Relaxed structures: BP

A uniaxial stress strained BP along [111]. Positive strain is tensile. The atoms and the rest of the lattice relaxed, so that the only stress is the imposed one.

BP (F-43m), -2.4% uniaxial strain along [111], relaxed in PBEsol (Quantum ESPRESSO):
{"group": "R3m", "cell": {"a": 3.204, "c": 7.642}, "sites": [["B", "3a", 0, 0, 0.9991], ["P", "3a", 0, 0, 0.2509]]}

BP (F-43m), -2.4% uniaxial strain along [111], relaxed in PBE (GPAW):
{"group": "R3m", "cell": {"a": 3.226, "c": 7.694}, "sites": [["B", "3a", 0, 0, 0.0009], ["P", "3a", 0, 0, 0.7491]]}

BP (F-43m), -1.2% uniaxial strain along [111], relaxed in PBEsol (Quantum ESPRESSO):
{"group": "R3m", "cell": {"a": 3.2, "c": 7.736}, "sites": [["B", "3a", 0, 0, 0.9996], ["P", "3a", 0, 0, 0.2504]]}

BP (F-43m), -1.2% uniaxial strain along [111], relaxed in PBE (GPAW):
{"group": "R3m", "cell": {"a": 3.222, "c": 7.788}, "sites": [["B", "3a", 0, 0, 0.0004], ["P", "3a", 0, 0, 0.7496]]}

BP (F-43m), +1.2% uniaxial strain along [111], relaxed in PBEsol (Quantum ESPRESSO):
{"group": "R3m", "cell": {"a": 3.193, "c": 7.924}, "sites": [["B", "3a", 0, 0, 0.0004], ["P", "3a", 0, 0, 0.2496]]}

BP (F-43m), +1.2% uniaxial strain along [111], relaxed in PBE (GPAW):
{"group": "R3m", "cell": {"a": 3.215, "c": 7.978}, "sites": [["B", "3a", 0, 0, 0.9997], ["P", "3a", 0, 0, 0.7503]]}

BP (F-43m), +2.4% uniaxial strain along [111], relaxed in PBEsol (Quantum ESPRESSO):
{"group": "R3m", "cell": {"a": 3.19, "c": 8.018}, "sites": [["B", "3a", 0, 0, 0.9993], ["P", "3a", 0, 0, 0.7507]]}

BP (F-43m), +2.4% uniaxial strain along [111], relaxed in PBE (GPAW):
{"group": "R3m", "cell": {"a": 3.212, "c": 8.072}, "sites": [["B", "3a", 0, 0, 0.9994], ["P", "3a", 0, 0, 0.7506]]}

BP (F-43m), +2.4% uniaxial strain along [111], other dimensions held, relaxed in PBEsol (Quantum ESPRESSO):
{"group": "R3m", "cell": {"a": 3.196, "c": 8.018}, "sites": [["B", "3a", 0, 0, 0.9994], ["P", "3a", 0, 0, 0.7506]]}

BP (F-43m), +2.4% uniaxial strain along [111], other dimensions held, relaxed in PBE (GPAW):
{"group": "R3m", "cell": {"a": 3.218, "c": 8.072}, "sites": [["B", "3a", 0, 0, 0.9995], ["P", "3a", 0, 0, 0.7505]]}
